Relaxed structures from a DFT study of interstitial Ti in HfZrO4 (Cmmm)

They can include metastable forms and reference structures, such as a clean host or a free molecule. Learned potentials proposed many of the starting structures, and made any amorphous part.

A periodic cell (Hf24O96TiZr24, charge -1, atomic moments summing to 0.8 μB), relaxed in r2SCAN:
145
Lattice="-13.71 0 0 -6.855 -6.8707 9.7154 -6.855 6.8707 9.7154" pbc="T T T"
O -4.792 0.003 0.022
Zr -10.274 -0.002 1.615
Zr -3.419 -0.002 1.601
O -8.93 -0.056 3.229
O -15.794 -0.022 3.235
Hf -13.714 0.006 3.234
O -11.628 -0.023 3.229
Hf -6.849 -0.005 3.236
O -4.773 -0.004 3.238
Zr -13.709 -3.36 4.845
Zr -10.283 -0.075 4.844
O -13.749 1.315 4.816
O -6.849 1.323 4.847
O -10.207 2.03 4.754
O -17.137 -2.114 4.867
O -10.293 -2.144 4.88
O -13.699 -1.291 4.88
O -6.856 -1.322 4.866
Zr -3.425 -0.001 4.851
O -17.127 2.111 4.852
Zr -13.661 3.457 4.89
O -15.055 -3.455 6.477
O -12.374 -3.471 6.477
Hf -10.281 -3.534 6.477
Hf -17.141 -3.447 6.477
O -8.201 -3.446 6.477
O -5.511 -3.442 6.477
O -15.791 0.01 6.477
O -11.618 0.036 6.477
O -8.938 0.019 6.477
Hf -6.852 0.011 6.477
O -4.771 0.006 6.477
Hf -13.712 0.099 6.477
O -12.296 3.037 6.475
Hf -10.184 3.125 6.477
Hf -17.104 3.425 6.477
O -15.053 3.445 6.477
O -8.152 3.389 6.477
O -5.483 3.428 6.477
O -10.423 4.673 7.978
O -13.572 5.633 7.977
O -6.865 -5.547 8.101
O -17.143 -4.758 8.107
O -10.243 -4.75 8.137
Zr -13.709 -3.36 8.109
Zr -6.858 -3.435 8.103
O -17.137 -2.114 8.087
O -10.293 -2.145 8.074
O -13.699 -1.291 8.074
O -6.855 -1.322 8.087
Zr -10.284 -0.076 8.109
Zr -17.135 -0.001 8.103
O -13.748 1.315 8.138
O -6.849 1.323 8.107
O -17.127 2.112 8.101
Zr -6.81 3.441 8.101
Zr -13.659 3.457 8.063
O -17.154 4.76 8.089
O -6.838 5.547 8.089
O -13.785 -5.465 8.2
O -10.207 2.029 8.2
O -18.495 -6.86 9.727
O -19.219 -3.432 9.716
Hf -17.143 -3.43 9.718
O -15.062 -3.38 9.724
O -12.365 -3.413 9.725
Hf -10.278 -3.442 9.72
O -8.198 -3.414 9.719
O -8.93 -0.057 9.724
Hf -20.559 -0.005 9.717
O -18.483 -0.004 9.716
O -15.794 -0.022 9.719
Hf -13.714 0.006 9.72
O -11.627 -0.024 9.725
O -19.207 3.425 9.728
Hf -17.109 3.441 9.716
O -12.345 3.434 9.738
O -15.053 3.483 9.719
Hf -10.281 3.452 9.714
O -8.197 3.485 9.695
O -15.796 6.821 9.695
O -8.939 6.823 9.72
Hf -13.711 6.854 9.714
Hf -6.883 6.866 9.716
O -13.734 -5.55 11.328
O -20.581 -5.548 11.331
O -17.113 -4.756 11.341
O -10.266 -4.758 11.338
Zr -13.718 -3.433 11.339
O -17.144 -2.114 11.334
O -10.289 -2.111 11.342
O -20.559 -1.322 11.334
O -13.704 -1.325 11.342
Zr -10.274 -0.002 11.339
O -20.589 1.321 11.341
O -13.727 1.322 11.338
O -17.12 2.113 11.331
O -10.258 2.114 11.328
Zr -20.573 3.438 11.33
Zr -13.719 3.436 11.316
O -17.143 4.761 11.327
O -10.289 4.757 11.336
O -20.558 5.546 11.327
O -13.703 5.549 11.335
Zr -20.573 -3.433 11.353
Zr -17.128 -0.001 11.354
O -21.908 -3.388 12.949
O -19.2 -3.439 12.932
O -12.352 -3.446 12.942
O -18.502 0.001 12.932
O -11.64 0.011 12.941
Hf -17.133 3.429 12.949
O -21.917 3.492 12.945
O -19.22 3.459 12.944
Hf -17.136 -3.418 12.956
O -15.052 -3.386 12.974
Hf -10.255 -3.43 12.953
O -22.65 -0.05 12.974
Hf -20.566 -0.016 12.955
O -15.794 -0.048 12.95
Hf -13.738 -0.005 12.953
O -12.364 3.439 12.954
Hf -10.289 3.44 12.952
O -15.053 3.456 12.95
O -20.64 1.406 14.469
O -17.099 2.12 14.532
Zr -13.666 -3.43 14.568
O -10.299 -2.111 14.58
O -13.693 -1.325 14.58
Zr -17.188 -0.022 14.606
Zr -10.327 -0.006 14.568
O -13.72 1.323 14.568
O -10.288 2.112 14.563
Zr -13.713 3.436 14.566
O -17.276 -2.198 14.692
O -20.425 -1.238 14.692
Ti -18.851 -1.718 16.192
O -22.695 0.046 16.192
O -15.794 -0.01 16.193
Hf -13.743 0.009 16.193
O -11.654 0.007 16.192
Hf -20.663 0.311 16.192
O -18.551 0.398 16.194
Zr -24.036 -0.006 17.817
Zr -17.186 -0.021 17.78

A periodic cell (Hf24O96TiZr24, charge +1, atomic moments summing to 0.9 μB), relaxed in r2SCAN:
145
Lattice="-13.71 0 0 -6.855 -6.8707 9.7154 -6.855 6.8707 9.7154" pbc="T T T"
Hf -13.677 0.005 0.016
O -2.04 0.04 0.104
Zr -10.321 -0.005 1.641
Zr -3.487 -0.032 1.621
O -15.815 0.003 3.213
Hf -13.727 0.02 3.239
O -8.947 -0.003 3.235
O -4.79 -0.028 3.246
O -11.644 -0.008 3.258
Hf -6.87 -0.001 3.256
O -10.302 2.095 4.84
O -3.466 2.101 4.849
Zr -13.707 -3.411 4.861
Zr -6.85 -3.43 4.861
O -17.127 -2.115 4.863
O -10.264 -2.128 4.854
O -13.729 -1.308 4.854
O -6.866 -1.321 4.863
Zr -10.287 -0.025 4.861
Zr -3.433 -0.007 4.861
O -13.669 1.347 4.873
O -6.839 1.325 4.855
O -15.098 3.396 6.373
O -8.172 3.378 6.438
Hf -17.138 -3.443 6.48
O -15.054 -3.445 6.476
O -12.363 -3.421 6.478
Hf -10.281 -3.437 6.475
O -8.201 -3.44 6.469
O -5.508 -3.435 6.483
O -15.792 0.005 6.469
Hf -13.712 0.003 6.475
O -11.63 -0.014 6.478
O -8.939 0.009 6.476
Hf -6.855 0.007 6.481
O -4.774 -0.001 6.483
Hf -17.171 3.43 6.46
Hf -10.215 3.363 6.451
O -5.517 3.456 6.497
O -12.346 3.625 6.615
O -6.879 -5.553 8.096
O -13.69 -5.527 8.097
O -17.138 -4.766 8.097
O -10.264 -4.752 8.096
Zr -13.71 -3.415 8.096
Zr -6.859 -3.43 8.096
O -17.128 -2.116 8.096
O -10.282 -2.119 8.097
O -13.711 -1.316 8.096
O -6.864 -1.32 8.097
Zr -17.134 -0.005 8.097
Zr -10.283 -0.021 8.097
O -13.729 1.317 8.097
O -6.855 1.33 8.096
O -17.114 2.118 8.097
O -10.303 2.092 8.096
Zr -13.985 3.388 8.097
Zr -6.885 3.445 8.097
O -17.074 4.746 8.096
O -9.985 4.714 8.097
Ti -11.996 5.153 8.096
O -14.008 5.592 8.095
O -6.919 5.56 8.096
O -12.347 3.624 9.578
O -11.646 6.681 9.577
Hf -13.778 -6.798 9.742
O -19.218 -3.434 9.71
Hf -17.138 -3.442 9.712
O -15.054 -3.445 9.717
O -12.362 -3.422 9.715
Hf -10.281 -3.438 9.717
O -8.201 -3.44 9.723
O -18.484 -0.001 9.71
O -15.792 0.005 9.723
Hf -13.711 0.002 9.717
O -11.63 -0.014 9.714
O -8.938 0.01 9.717
Hf -6.854 0.008 9.713
Hf -17.171 3.431 9.732
Hf -10.215 3.362 9.741
O -19.227 3.457 9.696
O -18.476 6.85 9.696
O -15.821 -6.814 9.755
O -15.098 3.399 9.82
O -8.172 3.376 9.755
O -20.527 -5.537 11.343
O -17.154 -4.761 11.338
O -10.324 -4.783 11.319
Zr -20.56 -3.429 11.331
Zr -13.707 -3.411 11.331
O -17.127 -2.115 11.329
O -10.264 -2.128 11.338
O -20.576 -1.32 11.329
O -13.729 -1.308 11.338
Zr -17.142 -0.006 11.331
Zr -10.286 -0.024 11.332
O -20.548 1.325 11.338
O -13.667 1.347 11.32
O -17.174 2.102 11.343
Zr -13.649 3.466 11.337
O -10.274 4.735 11.322
O -17.16 4.754 11.348
O -20.544 5.552 11.347
O -13.718 5.571 11.323
O -13.691 -5.531 11.352
O -10.304 2.095 11.352
Zr -20.527 3.441 11.356
O -19.203 -3.407 12.946
Hf -17.123 -3.434 12.936
O -12.349 -3.427 12.934
Hf -20.58 -0.001 12.937
O -18.499 -0.028 12.945
O -11.643 -0.008 12.934
O -15.033 3.431 12.929
Hf -10.267 -3.455 12.954
O -21.888 -3.439 12.979
O -15.046 -3.433 12.957
O -22.656 -0.002 12.957
O -15.814 0.005 12.979
Hf -13.726 0.019 12.954
O -21.901 3.437 12.951
O -19.204 3.443 12.974
Hf -17.121 3.416 12.954
Hf -10.267 3.436 12.971
O -12.348 3.463 12.963
Zr -20.506 -3.404 14.572
Zr -13.672 -3.431 14.552
O -17.129 -2.136 14.585
O -10.304 -2.117 14.56
O -20.574 -1.3 14.585
O -13.687 -1.319 14.56
Zr -17.198 -0.03 14.571
Zr -10.321 -0.005 14.553
O -20.544 1.341 14.556
O -13.673 1.334 14.565
O -17.18 2.089 14.589
O -10.299 2.11 14.57
O -15.75 0.037 16.088
Hf -13.677 0.005 16.176
O -11.621 -0.021 16.212
O -22.675 0.059 16.153
Hf -20.632 0.073 16.166
O -18.5 -0.189 16.329
Zr -23.963 -0.01 17.812
Zr -16.862 0.047 17.811

A periodic cell (Hf24O96TiZr24, charge +3, atomic moments summing to 0.9 μB), relaxed in r2SCAN:
145
Lattice="-13.71 0 0 -6.855 -6.8707 9.7154 -6.855 6.8707 9.7154" pbc="T T T"
Hf -13.67 -0.004 0.014
O -2.057 0.021 0.085
Zr -3.479 -0.052 1.643
Zr -10.32 -0.009 1.647
O -15.819 0.003 3.204
Hf -13.723 0.042 3.232
O -8.945 0.005 3.233
O -4.786 -0.036 3.245
O -11.643 -0.01 3.251
Hf -6.869 -0.004 3.271
O -10.262 -2.134 4.84
O -13.729 -1.301 4.84
O -10.327 2.085 4.834
Zr -13.707 -3.393 4.859
Zr -6.85 -3.428 4.873
O -17.128 -2.118 4.867
O -6.864 -1.318 4.867
Zr -17.142 -0.008 4.873
Zr -10.286 -0.043 4.858
O -6.837 1.331 4.858
O -13.661 1.36 4.884
O -3.455 2.1 4.859
Hf -10.186 3.306 6.421
O -15.08 3.414 6.392
O -15.054 -3.453 6.468
Hf -17.142 -3.446 6.486
O -12.366 -3.411 6.481
Hf -10.291 -3.412 6.453
O -8.209 -3.438 6.466
O -5.514 -3.439 6.489
O -15.784 0.003 6.466
Hf -13.702 -0.024 6.453
O -11.626 -0.023 6.48
O -8.938 0.018 6.467
Hf -6.85 0.011 6.485
O -4.768 0.003 6.488
Hf -17.177 3.439 6.462
O -8.18 3.404 6.455
O -5.511 3.453 6.493
O -12.331 3.675 6.67
O -6.932 -5.559 8.096
O -13.71 -5.525 8.096
O -17.138 -4.77 8.096
O -10.274 -4.74 8.096
Zr -13.722 -3.401 8.096
Zr -6.873 -3.427 8.096
O -17.12 -2.118 8.096
O -10.272 -2.122 8.096
O -13.72 -1.314 8.096
O -6.872 -1.317 8.096
Zr -17.12 -0.008 8.096
Zr -10.27 -0.035 8.096
O -13.718 1.304 8.096
O -6.854 1.334 8.096
O -17.06 2.124 8.096
O -10.282 2.089 8.096
Zr -14.023 3.278 8.096
Zr -6.856 3.438 8.096
O -10.112 4.729 8.097
O -17.083 4.753 8.096
Ti -11.996 5.153 8.094
O -13.88 5.576 8.096
O -6.91 5.554 8.096
O -12.332 3.674 9.521
O -11.66 6.631 9.522
O -15.812 -6.839 9.737
O -15.054 -3.453 9.725
O -19.224 -3.439 9.703
Hf -17.142 -3.446 9.707
O -12.366 -3.412 9.712
Hf -10.29 -3.412 9.738
O -8.209 -3.438 9.726
O -18.478 0.004 9.703
O -15.783 0.003 9.726
Hf -13.702 -0.024 9.738
O -11.626 -0.024 9.711
O -8.938 0.017 9.725
Hf -6.85 0.011 9.707
Hf -17.176 3.439 9.73
O -8.18 3.403 9.737
O -19.221 3.453 9.699
O -18.481 6.853 9.699
Hf -13.806 -6.743 9.77
Hf -10.187 3.307 9.771
O -15.079 3.415 9.8
O -20.537 -5.535 11.332
O -17.155 -4.766 11.334
O -10.332 -4.796 11.307
Zr -20.559 -3.428 11.318
Zr -13.707 -3.393 11.334
O -17.128 -2.117 11.325
O -20.574 -1.318 11.325
Zr -17.143 -0.007 11.318
Zr -10.285 -0.043 11.334
O -20.547 1.33 11.334
O -13.659 1.36 11.307
O -17.165 2.1 11.332
O -17.152 4.747 11.349
O -10.28 4.721 11.313
O -20.551 5.559 11.349
O -13.712 5.585 11.314
O -13.665 -5.521 11.358
O -10.263 -2.135 11.352
O -13.73 -1.301 11.352
O -10.327 2.085 11.358
Zr -20.526 3.445 11.362
Zr -13.658 3.487 11.359
O -19.207 -3.399 12.947
Hf -17.124 -3.431 12.921
O -12.35 -3.425 12.941
Hf -20.579 -0.004 12.921
O -18.496 -0.036 12.947
O -11.643 -0.01 12.941
O -21.902 3.431 12.949
Hf -17.124 3.393 12.947
O -15.028 3.432 12.919
Hf -10.27 -3.478 12.96
O -21.883 -3.439 12.987
O -15.047 -3.44 12.959
O -22.655 0.004 12.959
O -15.819 0.004 12.988
Hf -13.723 0.042 12.96
O -19.204 3.445 12.967
Hf -10.268 3.439 12.987
O -12.352 3.471 12.961
Zr -20.515 -3.384 14.548
Zr -13.672 -3.426 14.545
Zr -17.188 -0.051 14.548
Zr -10.321 -0.01 14.545
O -20.521 1.35 14.55
O -17.135 -2.15 14.594
O -10.296 -2.124 14.558
O -20.568 -1.286 14.594
O -13.695 -1.311 14.558
O -13.683 1.336 14.575
O -17.188 2.075 14.6
O -10.3 2.105 14.574
O -15.768 0.022 16.107
Hf -20.661 0.128 16.136
O -22.667 0.031 16.17
Hf -13.671 -0.003 16.177
O -11.627 -0.018 16.209
O -18.516 -0.24 16.385
Zr -23.991 -0.002 17.812
Zr -16.824 0.157 17.812

A periodic cell (Hf12O48TiZr12, charge +2), relaxed in r2SCAN:
73
Lattice="6.855 -6.8707 0 -6.855 -6.8707 0 0 0 -9.7154" pbc="T T T"
Hf 0.06 -13.665 -9.714
O -1.394 -10.321 -9.679
Hf 3.359 -10.33 -9.712
O 2.12 -6.854 -9.699
O -2.042 -6.806 -9.682
Hf 0.055 -6.801 -9.692
O 1.299 -3.398 -9.699
Hf 3.361 -3.45 -9.691
O 0.081 -12.363 -8.099
Zr 0.01 -10.254 -8.096
O -3.449 -8.977 -8.098
O 3.421 -9.01 -8.097
O 0.015 -8.147 -8.101
Zr -3.447 -6.872 -8.1
Zr 3.5 -6.876 -8.1
O 0.034 -5.492 -8.097
O -3.514 -4.762 -8.097
O 3.383 -4.764 -8.099
Zr -0.08 -3.38 -8.098
O -0.001 -1.244 -8.098
Hf 0.06 -13.671 -6.49
O -1.394 -10.317 -6.513
Hf 3.359 -10.329 -6.484
O 2.12 -6.858 -6.5
O -2.041 -6.808 -6.516
Hf 0.057 -6.811 -6.503
O 4.828 -6.752 -6.463
O -1.408 -3.502 -6.463
Hf 3.365 -3.451 -6.507
O 1.299 -3.399 -6.5
O 1.295 -10.252 -6.443
O -4.729 -6.868 -6.443
Zr -0.151 -10.185 -4.897
O -3.385 -8.993 -4.883
O 3.466 -8.937 -4.946
O -0.055 -8.135 -4.881
Zr -3.279 -6.951 -4.902
Zr 3.444 -6.821 -4.884
O 0.05 -5.52 -4.851
O 3.368 -4.736 -4.851
Zr -0.022 -3.437 -4.88
O -0.045 -1.32 -4.949
O 0.22 -12.352 -4.708
O -3.658 -4.777 -4.708
Ti 1.712 -12 -3.237
O -1.406 -10.315 -3.24
O 1.284 -10.06 -3.237
Hf 3.463 -10.044 -3.24
O -4.719 -7.07 -3.242
O 2.112 -6.916 -3.24
O 4.777 -6.877 -3.243
O -2.029 -6.812 -3.242
Hf 0.056 -6.83 -3.242
O -1.359 -3.377 -3.241
Hf 3.363 -3.426 -3.241
O 1.307 -3.338 -3.239
Hf -0.043 -0.21 -3.247
O 0.226 -12.35 -1.771
O -3.651 -4.772 -1.768
Zr -0.159 -10.176 -1.578
O -3.376 -8.993 -1.598
O -0.054 -8.133 -1.598
Zr -3.28 -6.946 -1.584
Zr 3.443 -6.817 -1.602
O 0.048 -5.518 -1.633
O 3.369 -4.734 -1.631
Zr -0.026 -3.432 -1.6
O 3.464 -8.935 -1.534
O -0.048 -1.315 -1.537
O 1.294 -10.255 -0.038
O -4.729 -6.874 -0.04
O 4.827 -6.751 -0.018
O -1.409 -3.503 -0.017

A periodic cell (Hf12O48TiZr12, charge -2), relaxed in r2SCAN:
73
Lattice="6.855 -6.8707 0 -6.855 -6.8707 0 0 0 -9.7154" pbc="T T T"
Hf -3.457 -10.26 -9.709
Hf -6.817 -6.879 -9.712
O -2.107 -6.761 -9.664
O -1.317 -3.499 -9.674
O -1.416 -10.379 -9.619
O 4.844 -6.788 -9.616
O 0.091 -12.405 -8.102
Zr 0.027 -10.292 -8.11
O -3.423 -8.958 -8.085
O 3.491 -8.966 -8.081
O -0.056 -8.183 -8.076
Zr -3.452 -6.829 -8.093
Zr 3.391 -6.849 -8.099
O 0.07 -5.537 -8.084
O -3.487 -4.733 -8.098
O 3.335 -4.737 -8.103
Zr 0.03 -3.443 -8.093
O 0.011 -1.316 -8.088
Hf -3.406 -10.293 -6.48
O -1.342 -10.335 -6.475
O 1.374 -10.266 -6.49
Hf 3.447 -10.284 -6.48
O -4.787 -6.876 -6.48
Hf -0.014 -6.859 -6.474
O 2.067 -6.884 -6.47
Hf 6.841 -6.856 -6.478
O -2.093 -6.809 -6.477
O 4.778 -6.822 -6.487
O -1.326 -3.475 -6.481
O 1.366 -3.399 -6.476
O 0.098 -12.411 -4.854
Zr 0.043 -10.295 -4.859
O -3.431 -8.961 -4.872
O 3.502 -8.972 -4.876
O -0.047 -8.192 -4.882
Zr 3.41 -6.853 -4.852
Zr -3.453 -6.839 -4.863
O 0.076 -5.545 -4.855
O -3.478 -4.739 -4.874
O 3.344 -4.743 -4.857
Zr 0.026 -3.455 -4.862
O 0.003 -1.32 -4.872
O -1.414 -10.364 -3.355
O -2.104 -6.773 -3.293
O 4.85 -6.776 -3.329
O -1.315 -3.509 -3.28
Hf -3.456 -10.267 -3.25
Hf 3.453 -10.277 -3.245
O 1.355 -10.099 -3.206
O 2.105 -7.098 -3.223
Hf -6.812 -6.887 -3.246
O -4.752 -6.889 -3.217
Hf -0.012 -6.905 -3.221
O 1.337 -3.381 -3.222
O 0.037 -12.435 -1.623
Zr -0.207 -10.342 -1.63
O -3.388 -8.951 -1.624
O 3.797 -8.973 -1.637
Ti 1.695 -8.56 -1.628
O -0.424 -8.185 -1.594
Zr -3.35 -6.829 -1.62
Zr 3.629 -6.801 -1.618
O 0.012 -5.541 -1.623
O -3.451 -4.728 -1.617
O 3.387 -4.715 -1.621
Zr -0.047 -3.452 -1.622
O -0.038 -1.325 -1.619
Hf 3.454 -10.262 -0.002
O 1.344 -10.079 -0.042
O 2.1 -7.098 -0.023
O -4.752 -6.896 -0.026
Hf -0.01 -6.887 -0.01
O 1.337 -3.386 -0.019

A periodic cell (Hf12O48TiZr12, charge -1, atomic moments summing to 0.8 μB), relaxed in r2SCAN:
73
Lattice="6.855 -6.8707 0 -6.855 -6.8707 0 0 0 -9.7154" pbc="T T T"
O -2.11 -6.788 -9.684
O -1.323 -3.519 -9.682
O -1.408 -10.367 -9.623
O 4.834 -6.817 -9.617
O 0.088 -12.411 -8.116
Zr 0.044 -10.302 -8.112
O -3.428 -8.978 -8.093
O 3.459 -8.98 -8.099
O -0.04 -8.193 -8.096
Zr -3.461 -6.851 -8.099
Zr 3.371 -6.87 -8.113
O 0.055 -5.551 -8.093
O -3.488 -4.752 -8.101
O 3.334 -4.759 -8.118
Zr 0.03 -3.448 -8.101
O 0.002 -1.326 -8.094
Hf -3.405 -10.314 -6.49
O -1.327 -10.345 -6.487
O 1.369 -10.273 -6.493
O -4.799 -6.885 -6.491
Hf -0.026 -6.87 -6.487
O 2.054 -6.899 -6.485
Hf 6.826 -6.86 -6.49
O -2.1 -6.833 -6.489
O 4.752 -6.831 -6.494
O -1.332 -3.47 -6.49
Hf -3.406 -3.43 -6.491
O 1.367 -3.418 -6.487
O 0.089 -12.414 -4.862
Zr 0.05 -10.303 -4.867
O -3.432 -8.978 -4.885
O 3.464 -8.981 -4.88
O -0.038 -8.195 -4.88
Zr -3.462 -6.856 -4.878
Zr 3.381 -6.871 -4.867
O 0.055 -5.551 -4.876
O -3.486 -4.752 -4.885
O 3.337 -4.762 -4.863
Zr 0.027 -3.452 -4.88
O -0.003 -1.326 -4.886
O -1.41 -10.358 -3.362
O 4.832 -6.808 -3.355
Hf -6.817 -6.897 -3.263
Hf -0.028 -6.884 -3.252
O -2.109 -6.783 -3.299
O -1.322 -3.514 -3.292
Hf -3.406 -3.425 -3.255
Hf 3.385 -3.408 -3.264
O 1.332 -10.121 -3.158
O 2.099 -7.06 -3.168
O -4.762 -6.904 -3.227
O 1.33 -3.397 -3.227
O -0.021 -12.451 -1.631
Zr -0.254 -10.359 -1.635
O -3.376 -8.97 -1.633
O 3.797 -8.995 -1.637
Ti 1.709 -8.584 -1.634
O -0.382 -8.178 -1.626
Zr -3.364 -6.842 -1.631
Zr 3.676 -6.815 -1.628
O 0.035 -5.557 -1.632
O -3.465 -4.746 -1.63
O 3.441 -4.724 -1.632
Zr -0.064 -3.462 -1.633
O -0.053 -1.334 -1.631
O 1.326 -10.119 -0.101
O 2.093 -7.061 -0.102
Hf -6.817 -6.895 0
O -4.761 -6.906 -0.038
Hf -0.026 -6.881 -0.009
Hf -3.404 -3.422 -0.009
O 1.331 -3.399 -0.035
Hf 3.386 -3.406 -0.001

A periodic cell (Hf12O48TiZr12, charge +1, atomic moments summing to 0.8 μB), relaxed in r2SCAN:
73
Lattice="6.855 -6.8707 0 -6.855 -6.8707 0 0 0 -9.7154" pbc="T T T"
O 0.084 -12.377 -8.227
O 0.093 -5.579 -8.158
O -3.453 -4.813 -8.229
O 3.39 -4.738 -8.159
Zr 0.023 -10.265 -8.143
O -3.358 -8.999 -8.104
O -0.016 -8.188 -8.103
Zr -3.392 -6.924 -8.139
Zr 3.395 -6.819 -8.137
Zr 0.095 -3.496 -8.141
O 3.641 -9.005 -7.975
O -0.164 -1.319 -7.965
Hf 0.08 -13.463 -6.502
O -1.306 -10.378 -6.505
O 1.36 -10.366 -6.503
Hf -3.382 -10.344 -6.505
O 2.09 -6.914 -6.503
O -4.731 -6.818 -6.503
O -2.064 -6.807 -6.504
Hf 0.011 -6.844 -6.505
O 4.787 -6.557 -6.503
O -1.304 -3.758 -6.506
Hf -3.451 -3.728 -6.506
O 1.394 -3.406 -6.503
Ti -1.689 -1.722 -6.503
O 3.643 -9 -5.037
O -0.161 -1.313 -5.034
Zr 0.02 -10.266 -4.866
O -3.355 -9 -4.906
O -0.016 -8.188 -4.905
Zr -3.395 -6.923 -4.866
Zr 3.39 -6.817 -4.867
Zr 0.088 -3.499 -4.873
O 0.079 -12.375 -4.778
O 0.093 -5.579 -4.848
O -3.452 -4.811 -4.781
O 3.394 -4.737 -4.849
O 1.409 -10.212 -3.282
O -4.779 -6.975 -3.281
O 4.781 -6.867 -3.279
O -1.299 -3.454 -3.281
Hf -3.365 -3.398 -3.262
Hf -0.006 -0.053 -3.268
Hf -3.381 -10.28 -3.247
O -1.3 -10.309 -3.244
O -2.071 -6.877 -3.245
Hf 0.005 -6.905 -3.248
O 2.093 -6.922 -3.244
O 1.391 -3.396 -3.247
Zr 0.076 -10.331 -1.651
O 0.046 -12.465 -1.645
O -3.381 -8.966 -1.644
O 3.511 -8.966 -1.646
O 0.01 -8.222 -1.645
Zr -3.448 -6.853 -1.647
Zr 3.454 -6.853 -1.644
O 0.03 -5.568 -1.646
O -3.419 -4.725 -1.648
O 3.455 -4.749 -1.647
Zr 0.028 -3.462 -1.649
O -0.025 -1.349 -1.645
Hf -3.377 -10.284 -0.043
O -1.299 -10.314 -0.049
O 1.408 -10.213 -0.013
O -4.778 -6.973 -0.012
O -2.073 -6.875 -0.047
Hf 0.008 -6.903 -0.045
O 2.092 -6.921 -0.046
O 4.784 -6.86 -0.011
O -1.297 -3.454 -0.012
Hf -3.365 -3.397 -0.029
O 1.391 -3.396 -0.048
Hf -0.005 -0.039 -0.035

A periodic cell (Hf12O48TiZr12, charge +4), relaxed in HSE06:
73
Lattice="6.855 -6.8707 0 -6.855 -6.8707 0 0 0 -9.7154" pbc="T T T"
Hf -3.488 -10.244 -9.669
Hf -6.786 -6.91 -9.668
O -2.101 -6.809 -9.692
Hf -0.091 -6.711 -9.667
Hf -3.329 -3.57 -9.668
O -1.319 -3.472 -9.692
O -1.369 -10.306 -9.623
O 4.806 -6.846 -9.619
O 0.093 -12.34 -8.146
Zr 0.048 -10.222 -8.084
O -3.422 -8.998 -8.05
O 3.426 -9.013 -8.13
O 0.008 -8.139 -8.131
Zr -3.454 -6.912 -8.066
Zr 3.384 -6.93 -8.085
O 0.082 -5.497 -8.082
O -3.502 -4.784 -8.083
O 3.342 -4.812 -8.145
Zr 0.032 -3.369 -8.067
O 0.003 -1.282 -8.049
Hf -0.009 -13.613 -6.48
O -1.278 -10.303 -6.481
Hf 3.443 -10.288 -6.479
O 1.346 -10.223 -6.477
O -4.778 -6.865 -6.479
Hf -0.01 -6.863 -6.479
O 2.088 -6.929 -6.477
O -2.096 -6.845 -6.478
O 4.712 -6.848 -6.481
Hf 3.438 -3.537 -6.48
O -1.324 -3.437 -6.479
O 1.358 -3.416 -6.479
Zr 0.034 -10.221 -4.882
O -3.42 -9 -4.906
Zr -3.458 -6.915 -4.892
Zr 3.397 -6.93 -4.88
O 0.08 -5.496 -4.877
O -3.499 -4.785 -4.876
Zr 0.035 -3.367 -4.891
O 0.002 -1.282 -4.908
O 0.088 -12.339 -4.812
O 3.43 -9.014 -4.825
O 0.004 -8.138 -4.825
O 3.344 -4.813 -4.812
O -1.368 -10.304 -3.33
Hf -6.787 -6.908 -3.289
O -2.103 -6.806 -3.266
O 4.804 -6.846 -3.334
Hf -0.098 -6.707 -3.291
Hf -3.323 -3.575 -3.292
O -1.316 -3.474 -3.266
Hf 3.368 -3.375 -3.287
O -4.745 -6.912 -3.223
O 1.324 -3.367 -3.223
O 1.353 -9.998 -2.974
O 2.083 -7.155 -2.976
O -0.12 -12.449 -1.62
Zr -0.377 -10.496 -1.618
O -3.348 -8.974 -1.621
O 3.542 -8.969 -1.621
Ti 1.72 -8.574 -1.638
O -0.104 -8.178 -1.621
Zr -3.415 -6.897 -1.62
Zr 3.822 -6.66 -1.617
O 0.01 -5.497 -1.621
O -3.431 -4.783 -1.621
O 3.547 -4.706 -1.621
Zr -0.004 -3.384 -1.62
O -0.078 -1.307 -1.621
O 1.349 -10.001 -0.266
O 2.088 -7.149 -0.264
O -4.744 -6.913 -0.019
O 1.324 -3.366 -0.018

A periodic cell (Hf12O48TiZr12, charge +3, net moment 1 μB), relaxed in HSE06:
73
Lattice="6.855 -6.8707 0 -6.855 -6.8707 0 0 0 -9.7154" pbc="T T T"
Hf -6.808 -6.883 -9.681
O -2.114 -6.805 -9.69
Hf -0.093 -6.716 -9.674
Hf -3.327 -3.565 -9.674
O -1.306 -3.476 -9.69
Hf 3.388 -3.398 -9.681
O -1.356 -10.321 -9.634
O 4.791 -6.832 -9.634
O 0.083 -12.346 -8.131
Zr 0.059 -10.229 -8.091
O -3.417 -8.998 -8.065
O 3.444 -9.008 -8.129
O -0.009 -8.143 -8.129
Zr -3.464 -6.911 -8.072
Zr 3.376 -6.923 -8.091
O 0.065 -5.495 -8.076
O -3.486 -4.785 -8.076
O 3.352 -4.805 -8.13
Zr 0.044 -3.37 -8.072
O -0.004 -1.282 -8.065
Hf -0.026 -13.635 -6.479
O -1.273 -10.3 -6.479
O 1.358 -10.221 -6.479
O -4.787 -6.876 -6.479
O -2.108 -6.853 -6.479
Hf -0.023 -6.864 -6.479
O 2.077 -6.93 -6.479
O 4.708 -6.851 -6.479
Hf 3.459 -3.516 -6.479
Hf -3.398 -3.416 -6.479
O -1.313 -3.428 -6.479
O 1.367 -3.405 -6.479
Zr 0.055 -10.228 -4.869
O -3.415 -8.999 -4.893
Zr -3.465 -6.912 -4.886
Zr 3.378 -6.923 -4.868
O 0.065 -5.495 -4.882
O -3.484 -4.786 -4.882
Zr 0.044 -3.37 -4.886
O -0.004 -1.282 -4.893
O 0.082 -12.346 -4.827
O 3.445 -9.009 -4.829
O -0.011 -8.143 -4.829
O 3.352 -4.806 -4.827
O -1.356 -10.32 -3.323
Hf -6.808 -6.882 -3.277
O -2.114 -6.804 -3.268
O 4.79 -6.831 -3.324
Hf -0.094 -6.714 -3.284
Hf -3.327 -3.567 -3.285
O -1.306 -3.476 -3.268
Hf 3.387 -3.399 -3.277
O -4.756 -6.908 -3.224
O 1.335 -3.372 -3.224
O 1.365 -10.06 -3.038
O 2.07 -7.092 -3.038
O -0.081 -12.426 -1.621
Zr -0.307 -10.443 -1.621
O -3.35 -8.982 -1.621
O 3.594 -9 -1.621
Ti 1.718 -8.575 -1.624
O -0.159 -8.152 -1.621
Zr -3.42 -6.903 -1.621
Zr 3.744 -6.709 -1.62
O 0.008 -5.486 -1.621
O -3.428 -4.795 -1.621
O 3.515 -4.726 -1.621
Zr 0 -3.378 -1.621
O -0.071 -1.299 -1.621
O 1.364 -10.061 -0.203
O 2.071 -7.091 -0.203
O -4.755 -6.908 -0.018
O 1.335 -3.373 -0.018
